SrAcInO4 (I4mm)

This crystal was modelled from SrAcAlO4 (I4mm) by replacing Al by In.

r2SCAN: meta-GGA DFT (our DFT code), gave the structure
HSE06: hybrid DFT (VASP), at the r2SCAN geometry
PBEsol: plane-wave DFT (our DFT code), relaxed for itself

Computing times, on virtual CPUs of a shared AMD EPYC server
Method | k-points | One run
r2SCAN (our DFT code) | 7×7×7 | 69 s on 1 CPU
PBEsol (our DFT code) | 7×7×7 | 51 s on 1 CPU
r2SCAN+D4 (our DFT code) | 7×7×7 | 1.8 min on 1 CPU
HSE06 (VASP) | 4×4×4 | not given
DD-RSH-CAM (VASP) | 4×4×4 | not given
HSE06+BSE (VASP) | 6×6×6 | not given
One run is the wall time to compute the 7-atom cell from scratch, at fixed geometry with those k-points, plus any analysis of its bands, orbitals and charges, which differs between methods. One run of DD-RSH-CAM (VASP) leaves out the run for its permittivity. The time of a method with +BSE in its name includes its semilocal bands and screening, but not the run whose gap it borrows.

A machine-learned potential finds that this structure, once disturbed, distorts and gains at least 34 meV per atom. Spin-orbit coupling is left out of the properties listed below, though the crystal holds Ac.

The crystal is tetragonal (I4mm). Its primitive cell in POSCAR format:
SrAcInO4
1.0
0 -4.1363 0
-4.1363 0 0
2.0682 -2.0682 -6.4675
O In Sr Ac
4 1 1 1
Direct
0.1873 0.8127 0.6254
0.5339 0.4662 0.9323
0.8536 0.6464 0.2928
0.3536 0.1464 0.2928
0.3662 0.6338 0.2677
0.0024 0.9976 0.9952
0.7176 0.2824 0.5648

In has 6 O at 2.07 to 2.31 Å.

At 0 K, r2SCAN finds a vibration that is very soft or unstable.

Property | r2SCAN | HSE06 | PBEsol
Band gap (eV) | 3.27 | 4.06 | 2.62
Formation energy (eV/atom) | −2.785 | n/a | −2.564
Volume per atom (Å³) | 15.81 | n/a | 15.60
Harmonic-mean electron mass (m_e) | 0.327 | n/a | 0.307
Harmonic-mean hole mass (m_e) | 0.71 | n/a | 0.70

In r2SCAN the gap is indirect; the valence edge is mainly O p. The hybrid DD-RSH-CAM in the program VASP disagrees on the band gap, giving 5.33 eV. Excitons were added by the Bethe-Salpeter equation (HSE06+BSE, in VASP), on PBEsol bands moved rigidly to the gap of HSE06. The equation's k-mesh and limited bands can put its refractive index 5% off, or 10% near the absorption edge. HSE06's gap is often 1 to 3 eV too narrow in a wide-gap crystal, and about 1 eV in a thin film, which puts the excitons too low by as much, and an index up to 15% too high. In HSE06+BSE, the mean refractive index at 589 nm is 2.15.